Relaxed structures: Au8In2SnPbSb4

In Au8In2SnPbSb4, every Au atom was replaced by Cu, Pd or Ag. Each began in the structure of Au8In2SnPbSb4, and the atoms and the lattice relaxed within its symmetry.

Au8In2SnPbSb4 (Cmmm), relaxed in SG4 (VASP):
{"group": "Cmmm", "cell": {"a": 7.96, "b": 11.28, "c": 8.051}, "sites": [["Au", "4i", 0, 0.2493, 0], ["Au", "4j", 0, 0.2564, 0.5], ["Au", "8o", 0.2444, 0.5, 0.2443], ["In", "2a", 0, 0, 0], ["In", "2c", 0, 0.5, 0.5], ["Pb", "2d", 0, 0, 0.5], ["Sb", "8m", 0.25, 0.25, 0.2504], ["Sn", "2b", 0, 0.5, 0]]}

Au8In2SnPbSb4 (Cmmm), relaxed in r2SCAN+SOC (our DFT code):
{"group": "Cmmm", "cell": {"a": 8.051, "b": 11.374, "c": 8.095}, "sites": [["Au", "4i", 0, 0.249, 0], ["Au", "4j", 0, 0.2568, 0.5], ["Au", "8o", 0.2443, 0.5, 0.2438], ["In", "2a", 0, 0, 0], ["In", "2c", 0, 0.5, 0.5], ["Pb", "2d", 0, 0, 0.5], ["Sb", "8m", 0.25, 0.25, 0.2503], ["Sn", "2b", 0, 0.5, 0]]}

Au8In2SnPbSb4 (Cmmm), relaxed in HSEsol (our DFT code):
{"group": "Cmmm", "cell": {"a": 7.956, "b": 11.301, "c": 8.045}, "sites": [["Au", "4i", 0, 0.2491, 0], ["Au", "4j", 0, 0.2564, 0.5], ["Au", "8o", 0.2445, 0.5, 0.2444], ["In", "2a", 0, 0, 0], ["In", "2c", 0, 0.5, 0.5], ["Pb", "2d", 0, 0, 0.5], ["Sb", "8m", 0.25, 0.25, 0.2502], ["Sn", "2b", 0, 0.5, 0]]}

Au8In2SnPbSb4 (Cmmm), relaxed in LDA (SIESTA):
{"group": "Cmmm", "cell": {"a": 7.97, "b": 11.243, "c": 7.946}, "sites": [["Au", "4i", 0, 0.2487, 0], ["Au", "4j", 0, 0.2565, 0.5], ["Au", "8o", 0.2449, 0.5, 0.2445], ["In", "2a", 0, 0, 0], ["In", "2c", 0, 0.5, 0.5], ["Pb", "2d", 0, 0, 0.5], ["Sb", "8m", 0.25, 0.25, 0.2502], ["Sn", "2b", 0, 0.5, 0]]}

Cu8In2SnPbSb4 (Cmmm), unstable to distortion according to a learned potential, relaxed in PBEsol (our DFT code) (doubtful: it relaxed to a cell whose proportions differ from the given one's by over 8%):
{"group": "Cmmm", "cell": {"a": 8.344, "b": 10.873, "c": 6.763}, "sites": [["Cu", "4i", 0, 0.2513, 0], ["Cu", "4j", 0, 0.2549, 0.5], ["Cu", "8o", 0.2456, 0.5, 0.2406], ["In", "2a", 0, 0, 0], ["In", "2c", 0, 0.5, 0.5], ["Pb", "2d", 0, 0, 0.5], ["Sb", "8m", 0.25, 0.25, 0.2506], ["Sn", "2b", 0, 0.5, 0]]}

Pd8In2SnPbSb4 (Cmmm), unstable to distortion according to a learned potential, relaxed in PBEsol (our DFT code):
{"group": "Cmmm", "cell": {"a": 8.687, "b": 11.155, "c": 6.618}, "sites": [["In", "2a", 0, 0, 0], ["In", "2c", 0, 0.5, 0.5], ["Pb", "2d", 0, 0, 0.5], ["Pd", "4i", 0, 0.2475, 0], ["Pd", "4j", 0, 0.2603, 0.5], ["Pd", "8o", 0.2443, 0.5, 0.2415], ["Sb", "8m", 0.25, 0.25, 0.2508], ["Sn", "2b", 0, 0.5, 0]]}

Pd8In2SnPbSb4 (Cmmm), unstable to distortion according to a learned potential, relaxed in HSE06 (our DFT code):
{"group": "Cmmm", "cell": {"a": 8.744, "b": 11.316, "c": 6.626}, "sites": [["In", "2a", 0, 0, 0], ["In", "2c", 0, 0.5, 0.5], ["Pb", "2d", 0, 0, 0.5], ["Pd", "4i", 0, 0.2443, 0], ["Pd", "4j", 0, 0.2628, 0.5], ["Pd", "8o", 0.2442, 0.5, 0.2425], ["Sb", "8m", 0.25, 0.25, 0.2507], ["Sn", "2b", 0, 0.5, 0]]}

Pd8In2SnPbSb4 (Cmmm), unstable to distortion according to a learned potential, relaxed in HSEsol (our DFT code):
{"group": "Cmmm", "cell": {"a": 8.68, "b": 11.192, "c": 6.522}, "sites": [["In", "2a", 0, 0, 0], ["In", "2c", 0, 0.5, 0.5], ["Pb", "2d", 0, 0, 0.5], ["Pd", "4i", 0, 0.2437, 0], ["Pd", "4j", 0, 0.2628, 0.5], ["Pd", "8o", 0.2446, 0.5, 0.243], ["Sb", "8m", 0.25, 0.25, 0.2505], ["Sn", "2b", 0, 0.5, 0]]}

Ag8In2SnPbSb4 (Cmmm), unstable to distortion according to a learned potential, relaxed in PBEsol (our DFT code):
{"group": "Cmmm", "cell": {"a": 6.31, "b": 11.65, "c": 9.769}, "sites": [["Ag", "4i", 0, 0.2523, 0], ["Ag", "4j", 0, 0.2539, 0.5], ["Ag", "8o", 0.245, 0.5, 0.2458], ["In", "2a", 0, 0, 0], ["In", "2c", 0, 0.5, 0.5], ["Pb", "2d", 0, 0, 0.5], ["Sb", "8m", 0.25, 0.25, 0.2504], ["Sn", "2b", 0, 0.5, 0]]}

Ag8In2SnPbSb4 (Cmmm), unstable to distortion according to a learned potential, relaxed in SG4 (VASP):
{"group": "Cmmm", "cell": {"a": 6.267, "b": 11.626, "c": 9.799}, "sites": [["Ag", "4i", 0, 0.2522, 0], ["Ag", "4j", 0, 0.2539, 0.5], ["Ag", "8o", 0.2452, 0.5, 0.2459], ["In", "2a", 0, 0, 0], ["In", "2c", 0, 0.5, 0.5], ["Pb", "2d", 0, 0, 0.5], ["Sb", "8m", 0.25, 0.25, 0.2504], ["Sn", "2b", 0, 0.5, 0]]}

Ag8In2SnPbSb4 (Cmmm), unstable to distortion according to a learned potential, relaxed in r2SCAN+SOC (our DFT code):
{"group": "Cmmm", "cell": {"a": 6.346, "b": 11.856, "c": 9.903}, "sites": [["Ag", "4i", 0, 0.2541, 0], ["Ag", "4j", 0, 0.253, 0.5], ["Ag", "8o", 0.2451, 0.5, 0.2458], ["In", "2a", 0, 0, 0], ["In", "2c", 0, 0.5, 0.5], ["Pb", "2d", 0, 0, 0.5], ["Sb", "8m", 0.25, 0.25, 0.2506], ["Sn", "2b", 0, 0.5, 0]]}

Ag8In2SnPbSb4 (Cmmm), unstable to distortion according to a learned potential, relaxed in HSE06 (our DFT code):
{"group": "Cmmm", "cell": {"a": 6.297, "b": 11.981, "c": 9.989}, "sites": [["Ag", "4i", 0, 0.2549, 0], ["Ag", "4j", 0, 0.2526, 0.5], ["Ag", "8o", 0.2456, 0.5, 0.2458], ["In", "2a", 0, 0, 0], ["In", "2c", 0, 0.5, 0.5], ["Pb", "2d", 0, 0, 0.5], ["Sb", "8m", 0.25, 0.25, 0.2507], ["Sn", "2b", 0, 0.5, 0]]}

Ag8In2SnPbSb4 (Cmmm), unstable to distortion according to a learned potential, relaxed in HSEsol (our DFT code):
{"group": "Cmmm", "cell": {"a": 6.228, "b": 11.787, "c": 9.829}, "sites": [["Ag", "4i", 0, 0.2538, 0], ["Ag", "4j", 0, 0.2529, 0.5], ["Ag", "8o", 0.2456, 0.5, 0.246], ["In", "2a", 0, 0, 0], ["In", "2c", 0, 0.5, 0.5], ["Pb", "2d", 0, 0, 0.5], ["Sb", "8m", 0.25, 0.25, 0.2505], ["Sn", "2b", 0, 0.5, 0]]}

Ag8In2SnPbSb4 (Cmmm), unstable to distortion according to a learned potential, relaxed in LDA (SIESTA):
{"group": "Cmmm", "cell": {"a": 6.191, "b": 11.504, "c": 9.776}, "sites": [["Ag", "4i", 0, 0.2513, 0], ["Ag", "4j", 0, 0.2546, 0.5], ["Ag", "8o", 0.2446, 0.5, 0.2459], ["In", "2a", 0, 0, 0], ["In", "2c", 0, 0.5, 0.5], ["Pb", "2d", 0, 0, 0.5], ["Sb", "8m", 0.25, 0.25, 0.2504], ["Sn", "2b", 0, 0.5, 0]]}

Cu8In2SnPbSb4 (Cmmm), held on the lattice of Au8In2SnPbSb4, relaxed in r2SCAN (our DFT code):
{"group": "Cmmm", "cell": {"a": 8.065, "b": 11.408, "c": 8.135}, "sites": [["Cu", "4i", 0, 0.2546, 0], ["Cu", "4j", 0, 0.2561, 0.5], ["Cu", "8o", 0.2385, 0.5, 0.2398], ["In", "2a", 0, 0, 0], ["In", "2c", 0, 0.5, 0.5], ["Pb", "2d", 0, 0, 0.5], ["Sb", "8m", 0.25, 0.25, 0.2519], ["Sn", "2b", 0, 0.5, 0]]}

Cu8In2SnPbSb4 (Cmmm), held on the lattice of Au8In2SnPbSb4, relaxed in PBEsol (our DFT code):
{"group": "Cmmm", "cell": {"a": 7.999, "b": 11.307, "c": 8.066}, "sites": [["Cu", "4i", 0, 0.2537, 0], ["Cu", "4j", 0, 0.2558, 0.5], ["Cu", "8o", 0.2397, 0.5, 0.241], ["In", "2a", 0, 0, 0], ["In", "2c", 0, 0.5, 0.5], ["Pb", "2d", 0, 0, 0.5], ["Sb", "8m", 0.25, 0.25, 0.2508], ["Sn", "2b", 0, 0.5, 0]]}

Cu8In2SnPbSb4 (Cmmm), held on the lattice of Au8In2SnPbSb4, relaxed in HSE06 (our DFT code):
{"group": "Cmmm", "cell": {"a": 8.063, "b": 11.438, "c": 8.13}, "sites": [["Cu", "4i", 0, 0.2532, 0], ["Cu", "4j", 0, 0.2557, 0.5], ["Cu", "8o", 0.2385, 0.5, 0.2404], ["In", "2a", 0, 0, 0], ["In", "2c", 0, 0.5, 0.5], ["Pb", "2d", 0, 0, 0.5], ["Sb", "8m", 0.25, 0.25, 0.2527], ["Sn", "2b", 0, 0.5, 0]]}

Cu8In2SnPbSb4 (Cmmm), held on the lattice of Au8In2SnPbSb4, relaxed in HSEsol (our DFT code):
{"group": "Cmmm", "cell": {"a": 7.958, "b": 11.301, "c": 8.044}, "sites": [["Cu", "4i", 0, 0.2525, 0], ["Cu", "4j", 0, 0.2559, 0.5], ["Cu", "8o", 0.2393, 0.5, 0.2411], ["In", "2a", 0, 0, 0], ["In", "2c", 0, 0.5, 0.5], ["Pb", "2d", 0, 0, 0.5], ["Sb", "8m", 0.25, 0.25, 0.2517], ["Sn", "2b", 0, 0.5, 0]]}
